Computed properties of TaTiSi4C6 (P3m1)

This crystal was modelled from TiSi2C3 (P63mc; itself made from SiC by substitution) by making a 1 + 1 superlattice of Ti and Hf (0001) planes (on the ordered crystal's own axes), then replacing Hf by Ta.

VASP relaxed the cell in r2SCAN, with PBE PAW potentials (C, Si, Ti_sv, Ta_pv), a 520 eV cutoff, Gaussian smearing of 0.1 eV. A copy was also relaxed with PBEsol (GPAW) and the machine-learned potential SevenNet-0.

Computing times, on virtual CPUs of a shared Intel Xeon server
Method | k-points | One run
r2SCAN (VASP) | 12×12×2 | not given
r2SCAN (GPAW) | 12×12×2 | 3 min on 8 CPUs
PBEsol (GPAW) | 12×12×2 | 2.9 min on 2 CPUs
r2SCAN+rVV10 (VASP) | 12×12×2 | not given
SevenNet-0 | n/a | under 1 s on 1 CPU
One run is the wall time to compute the 12-atom cell from scratch, at fixed geometry with those k-points, plus any analysis of its bands, orbitals and charges, which differs between methods.

The formation energy's elemental references include diamond-cubic C. The density of states is a broadened average over interpolated bands, and can be 20% or more from the value at the Fermi level itself.

Property | Method and value
Formation energy (eV/atom) | r2SCAN gives −0.184, PBEsol gives −0.052, SevenNet-0 gives −0.225
Volume per atom (Å³) | r2SCAN gives 11.44, PBEsol gives 11.40, SevenNet-0 gives 11.44
Bulk modulus (GPa) | SevenNet-0 gives 200
Density of states within 0.4 eV of E_F (states/eV per atom) | r2SCAN gives 0.18, PBEsol gives 0.20

It has no band gap in r2SCAN.

At 0 K, SevenNet-0 finds no imaginary vibration in a supercell of 48 atoms.

The crystal is trigonal, P3m1 (No. 156), with a = 3.153 Å, c = 15.941 Å. Its sites are C 1a (0, 0, 0.8676), 1a (0, 0, 0.3624), 1c (2/3, 1/3, 0.7116), 1b (1/3, 2/3, 0.2053), 1b (1/3, 2/3, 0.5555), 1c (2/3, 1/3, 0.0490); Si 1c (2/3, 1/3, 0.8322), 1b (1/3, 2/3, 0.3250), 1b (1/3, 2/3, 0.6745), 1c (2/3, 1/3, 0.1670); Ta 1a (0, 0, 0.4973); Ti 1a (0, 0, 0.9987).